TaMo5Ir2 (P-4m2)

TaMo5Ir2 was derived from NbMo5Ir2 (P-4m2; itself made from Mo3Ir by substitution) by replacing Nb by Ta.

How was it computed?
The geometry is from r2SCAN (our DFT code, 500 eV cutoff) under symmetry constraints. Single-point runs followed with the hybrid HSE06 (our DFT code). Values from PBEsol (our DFT code) and the machine-learned potential MACE-MPA-0 follow a separate relaxation.

Computing times, on virtual CPUs of a shared AMD EPYC server
Method | k-points | One run
r2SCAN (our DFT code) | 8×8×8 | 90 s on 1 CPU
r2SCAN (VASP) | 8×8×8 | not given
PBEsol (our DFT code) | 8×8×8 | 66 s on 1 CPU
OFR2 (VASP) | 8×8×8 | not given
MS2 (VASP) | 8×8×8 | not given
HSE06 (our DFT code) | 7×7×7 | 49 s on 8 CPUs
MACE-MPA-0 | n/a | under 1 s on 1 CPU
One run is the wall time to compute the 8-atom cell from scratch, at fixed geometry with those k-points, plus any analysis of its bands, orbitals and charges, which differs between methods.

HSE06 tends to make a metal's bands too wide and its moments too large, so a GGA is often nearer to measurement. The density of states is a broadened average over interpolated bands, and can be 20% or more from the value at the Fermi level itself.

Where are the atoms?
The crystal is tetragonal (P-4m2). Its primitive cell in fractional coordinates:
a, b, c = 4.985, 4.985, 5.022 Å; α, β, γ = 90°, 90°, 90°
Ta 0.5 0.5 0.5
Mo 0 0.2505 0.7587
Mo 0 0.7495 0.7587
Mo 0.7495 0 0.2413
Mo 0.2505 0 0.2413
Mo 0.5 0.5 0
Ir 0 0.5 0.262
Ir 0.5 0 0.738

What does the calculation predict?
Property | r2SCAN | HSE06 | PBEsol | MACE-MPA-0
Formation energy (eV/atom) | −0.182 | n/a | −0.174 | −0.169
Volume per atom (Å³) | 15.60 | n/a | 15.35 | 15.60
Bulk modulus (GPa) | n/a | n/a | 296 | 256
Density of states at E_F (states/eV per atom) | 1.02 | 0.77 | 1.09 | n/a
Shear modulus (GPa) | n/a | n/a | 121 | 80
Debye temperature from elasticity (K) | n/a | n/a | 392 | 323
Highest phonon at Γ (cm⁻¹) | n/a | n/a | 302 | 212

It has no band gap in r2SCAN, and the states at the Fermi level are mainly Mo d and Ir d. It has none in HSE06 either.

What is known of its stability?
At 0 K, PBEsol finds an imaginary vibration in a supercell of 64 atoms, which may only come from too few k-points.